Computed properties of Rh3Zn2Bi (P-3m1)

Rh3Zn2Bi was modelled from Rh3Zn2Sb (P-3m1) by replacing Sb by Bi.

Method
Structure relaxed by r2SCAN in the program VASP. Also run on that structure: the hybrid HSE06 (VASP). Relaxed separately: the machine-learned potential PET-OMAD-S and r2SCAN-L (VASP).

Computing times, on virtual CPUs of a shared Intel Xeon server
Method | k-points | One run
r2SCAN (VASP) | 10×10×7 | not given
r2SCAN (GPAW) | 10×10×7 | 3 min on 8 CPUs
rSCAN (VASP) | 10×10×7 | not given
r2SCAN-L (VASP) | 10×10×7 | not given
HSE06 (VASP) | 8×8×6 | not given
PET-OMAD-S | n/a | under 1 s on 1 CPU
One run is the wall time to compute the 6-atom cell from scratch, at fixed geometry with those k-points, plus any analysis of its bands, orbitals and charges, which differs between methods. HSE06 (VASP) takes its exact exchange from every second k-point along each axis.

HSE06 tends to make a metal's bands too wide and its moments too large, so a GGA is often nearer to measurement. r2SCAN-L is an orbital-free form of r2SCAN, which takes the density's Laplacian in place of the kinetic energy density. The density of states is a broadened average over interpolated bands, and can be 20% or more from the value at the Fermi level itself.

Structure
The crystal is trigonal (P-3m1). Its primitive cell in extended XYZ format, in Å:
6
Lattice="2.1947 0 3.8013 2.1947 0 -3.8013 0 5.5065 0" pbc="T T T"
Zn 2.195 4.742 -1.267
Zn 2.195 0.764 1.267
Rh 0 0 0
Rh 2.195 1.791 -1.267
Rh 2.195 3.715 1.267
Bi 0 2.753 0

Properties
Property | Method and value
Formation energy (eV/atom) | r2SCAN gives −0.253, PET-OMAD-S gives −0.255, r2SCAN-L gives −0.229
Volume per atom (Å³) | r2SCAN gives 15.31, PET-OMAD-S gives 14.94, r2SCAN-L gives 15.66
Bulk modulus (GPa) | PET-OMAD-S gives 163
Density of states at E_F (states/eV per atom) | r2SCAN gives 0.49, HSE06 gives 0.32, r2SCAN-L gives 0.51
Highest phonon at Γ (cm⁻¹) | PET-OMAD-S gives 191

It has no band gap in r2SCAN, and the states at the Fermi level are mainly Rh d. It has none in HSE06 either.

Stability
At 0 K, local-orbital PBEsol in the program SIESTA finds no imaginary vibration at the zone centre.